Relaxed structures: HfTa5N6

In HfTa5N6, one Hf atom in 4 was replaced by Zr, Nb or Sn. All runs used one cell of 48 atoms, in which the atoms and the lattice relaxed.

HfTa5N6 (P-3m1), relaxed in r2SCAN:
{"group": "P-3m1", "cell": {"a": 2.928, "c": 17.662}, "sites": [["Hf", "1a", 0, 0, 0], ["N", "2d", "1/3", "2/3", 0.2515], ["N", "2d", "1/3", "2/3", 0.583], ["N", "2d", "1/3", "2/3", 0.9126], ["Ta", "1b", 0, 0, 0.5], ["Ta", "2c", 0, 0, 0.1674], ["Ta", "2c", 0, 0, 0.3337]]}

HfTa5N6 (P-3m1), relaxed in PBEsol:
{"group": "P-3m1", "cell": {"a": 2.915, "c": 17.575}, "sites": [["Hf", "1a", 0, 0, 0], ["N", "2d", "1/3", "2/3", 0.2517], ["N", "2d", "1/3", "2/3", 0.583], ["N", "2d", "1/3", "2/3", 0.9125], ["Ta", "1b", 0, 0, 0.5], ["Ta", "2c", 0, 0, 0.1675], ["Ta", "2c", 0, 0, 0.3338]]}

HfTa5N6 (P-3m1), relaxed in HSE06:
{"group": "P-3m1", "cell": {"a": 2.921, "c": 17.595}, "sites": [["Hf", "1a", 0, 0, 0], ["N", "2d", "1/3", "2/3", 0.2517], ["N", "2d", "1/3", "2/3", 0.583], ["N", "2d", "1/3", "2/3", 0.9124], ["Ta", "1b", 0, 0, 0.5], ["Ta", "2c", 0, 0, 0.1676], ["Ta", "2c", 0, 0, 0.3338]]}

Zr substituting for Hf in HfTa5N6 (P-3m1), 1 in 4, relaxed in r2SCAN:
{"group": "P-3m1", "cell": {"a": 5.861, "c": 17.667}, "sites": [["Hf", "3e", 0, 0.5, 0], ["N", "2d", "1/3", "2/3", 0.2506], ["N", "2d", "1/3", "2/3", 0.5833], ["N", "2d", "1/3", "2/3", 0.9133], ["N", "6i", 0.1664, 0.3329, 0.748], ["N", "6i", 0.1666, 0.3332, 0.4171], ["N", "6i", 0.1682, 0.3364, 0.0886], ["Ta", "1b", 0, 0, 0.5], ["Ta", "2c", 0, 0, 0.1677], ["Ta", "2c", 0, 0, 0.3339], ["Ta", "3f", 0, 0.5, 0.5], ["Ta", "6i", 0.0016, 0.5008, 0.3338], ["Ta", "6i", 0.0029, 0.5015, 0.8324], ["Zr", "1a", 0, 0, 0]]}

Zr substituting for Hf in HfTa5N6 (P-3m1), 1 in 4, relaxed in PBEsol:
{"group": "P-3m1", "cell": {"a": 5.832, "c": 17.584}, "sites": [["Hf", "3e", 0, 0.5, 0], ["N", "2d", "1/3", "2/3", 0.2515], ["N", "2d", "1/3", "2/3", 0.583], ["N", "2d", "1/3", "2/3", 0.9126], ["N", "6i", 0.1665, 0.3331, 0.7481], ["N", "6i", 0.1667, 0.3333, 0.4171], ["N", "6i", 0.1679, 0.3358, 0.0883], ["Ta", "1b", 0, 0, 0.5], ["Ta", "2c", 0, 0, 0.1676], ["Ta", "2c", 0, 0, 0.3339], ["Ta", "3f", 0, 0.5, 0.5], ["Ta", "6i", 0.0003, 0.5001, 0.3339], ["Ta", "6i", 0.0006, 0.5003, 0.8323], ["Zr", "1a", 0, 0, 0]]}

Zr substituting for Hf in HfTa5N6 (P-3m1), 1 in 4, relaxed in HSE06:
{"group": "P-3m1", "cell": {"a": 5.844, "c": 17.599}, "sites": [["Hf", "3e", 0, 0.5, 0], ["N", "2d", "1/3", "2/3", 0.2509], ["N", "2d", "1/3", "2/3", 0.5832], ["N", "2d", "1/3", "2/3", 0.9132], ["N", "6i", 0.1665, 0.3329, 0.7479], ["N", "6i", 0.1666, 0.3332, 0.4172], ["N", "6i", 0.1679, 0.3359, 0.0884], ["Ta", "1b", 0, 0, 0.5], ["Ta", "2c", 0, 0, 0.1676], ["Ta", "2c", 0, 0, 0.3339], ["Ta", "3f", 0, 0.5, 0.5], ["Ta", "6i", 0.0015, 0.5007, 0.3338], ["Ta", "6i", 0.0028, 0.5014, 0.8323], ["Zr", "1a", 0, 0, 0]]}

Nb substituting for Hf in HfTa5N6 (P-3m1), 1 in 4, relaxed in r2SCAN:
{"group": "P-3m1", "cell": {"a": 5.847, "c": 17.654}, "sites": [["Hf", "3e", 0, 0.5, 0], ["N", "2d", "1/3", "2/3", 0.2516], ["N", "2d", "1/3", "2/3", 0.5831], ["N", "2d", "1/3", "2/3", 0.913], ["N", "6i", 0.1662, 0.3325, 0.0865], ["N", "6i", 0.1666, 0.3333, 0.4168], ["N", "6i", 0.1667, 0.3334, 0.749], ["Nb", "1a", 0, 0, 0], ["Ta", "1b", 0, 0, 0.5], ["Ta", "2c", 0, 0, 0.1668], ["Ta", "2c", 0, 0, 0.3335], ["Ta", "3f", 0, 0.5, 0.5], ["Ta", "6i", 0.0005, 0.5003, 0.6664], ["Ta", "6i", 0.0026, 0.5013, 0.1672]]}

Nb substituting for Hf in HfTa5N6 (P-3m1), 1 in 4, relaxed in PBEsol:
{"group": "P-3m1", "cell": {"a": 5.819, "c": 17.571}, "sites": [["Hf", "3e", 0, 0.5, 0], ["N", "2d", "1/3", "2/3", 0.2513], ["N", "2d", "1/3", "2/3", 0.5832], ["N", "2d", "1/3", "2/3", 0.9131], ["N", "6i", 0.1658, 0.3316, 0.0864], ["N", "6i", 0.1666, 0.3332, 0.4169], ["N", "6i", 0.1667, 0.3334, 0.7489], ["Nb", "1a", 0, 0, 0], ["Ta", "1b", 0, 0, 0.5], ["Ta", "2c", 0, 0, 0.1668], ["Ta", "2c", 0, 0, 0.3336], ["Ta", "3f", 0, 0.5, 0.5], ["Ta", "6i", 0.0001, 0.5, 0.3337], ["Ta", "6i", 0.0014, 0.5007, 0.1672]]}

Nb substituting for Hf in HfTa5N6 (P-3m1), 1 in 4, relaxed in HSE06:
{"group": "P-3m1", "cell": {"a": 5.83, "c": 17.59}, "sites": [["Hf", "3e", 0, 0.5, 0], ["N", "2d", "1/3", "2/3", 0.2519], ["N", "2d", "1/3", "2/3", 0.583], ["N", "2d", "1/3", "2/3", 0.9125], ["N", "6i", 0.1659, 0.3317, 0.0865], ["N", "6i", 0.1666, 0.3333, 0.4168], ["N", "6i", 0.1667, 0.3333, 0.749], ["Nb", "1a", 0, 0, 0], ["Ta", "1b", 0, 0, 0.5], ["Ta", "2c", 0, 0, 0.1668], ["Ta", "2c", 0, 0, 0.3335], ["Ta", "3f", 0, 0.5, 0.5], ["Ta", "6i", 0.0012, 0.5006, 0.6664], ["Ta", "6i", 0.0037, 0.5019, 0.1672]]}

Sn substituting for Hf in HfTa5N6 (P-3m1), 1 in 4, relaxed in r2SCAN:
{"group": "P-3m1", "cell": {"a": 5.876, "c": 17.802}, "sites": [["Hf", "3e", 0, 0.5, 0], ["N", "2d", "1/3", "2/3", 0.2502], ["N", "2d", "1/3", "2/3", 0.5827], ["N", "2d", "1/3", "2/3", 0.9141], ["N", "6i", 0.1661, 0.3321, 0.7447], ["N", "6i", 0.1665, 0.333, 0.4185], ["N", "6i", 0.1733, 0.3466, 0.1005], ["Sn", "1a", 0, 0, 0], ["Ta", "1b", 0, 0, 0.5], ["Ta", "2c", 0, 0, 0.1717], ["Ta", "2c", 0, 0, 0.3358], ["Ta", "3f", 0, 0.5, 0.5], ["Ta", "6i", 0.0062, 0.5031, 0.3351], ["Ta", "6i", 0.0145, 0.5073, 0.8294]]}

Sn substituting for Hf in HfTa5N6 (P-3m1), 1 in 4, relaxed in PBEsol:
{"group": "P-3m1", "cell": {"a": 5.837, "c": 17.72}, "sites": [["Hf", "3e", 0, 0.5, 0], ["N", "2d", "1/3", "2/3", 0.2523], ["N", "2d", "1/3", "2/3", 0.5823], ["N", "2d", "1/3", "2/3", 0.9126], ["N", "6i", 0.1665, 0.333, 0.7459], ["N", "6i", 0.1667, 0.3334, 0.418], ["N", "6i", 0.1727, 0.3455, 0.0973], ["Sn", "1a", 0, 0, 0], ["Ta", "1b", 0, 0, 0.5], ["Ta", "2c", 0, 0, 0.1712], ["Ta", "2c", 0, 0, 0.3355], ["Ta", "3f", 0, 0.5, 0.5], ["Ta", "6i", 0.0013, 0.5007, 0.3351], ["Ta", "6i", 0.0063, 0.5032, 0.8297]]}

Sn substituting for Hf in HfTa5N6 (P-3m1), 1 in 4, relaxed in HSE06:
{"group": "P-3m1", "cell": {"a": 5.857, "c": 17.741}, "sites": [["Hf", "3e", 0, 0.5, 0], ["N", "2d", "1/3", "2/3", 0.2508], ["N", "2d", "1/3", "2/3", 0.5824], ["N", "2d", "1/3", "2/3", 0.9137], ["N", "6i", 0.1661, 0.3322, 0.7448], ["N", "6i", 0.1665, 0.333, 0.4186], ["N", "6i", 0.1733, 0.3467, 0.1001], ["Sn", "1a", 0, 0, 0], ["Ta", "1b", 0, 0, 0.5], ["Ta", "2c", 0, 0, 0.1715], ["Ta", "2c", 0, 0, 0.3358], ["Ta", "3f", 0, 0.5, 0.5], ["Ta", "6i", 0.0057, 0.5028, 0.3351], ["Ta", "6i", 0.0136, 0.5068, 0.8294]]}
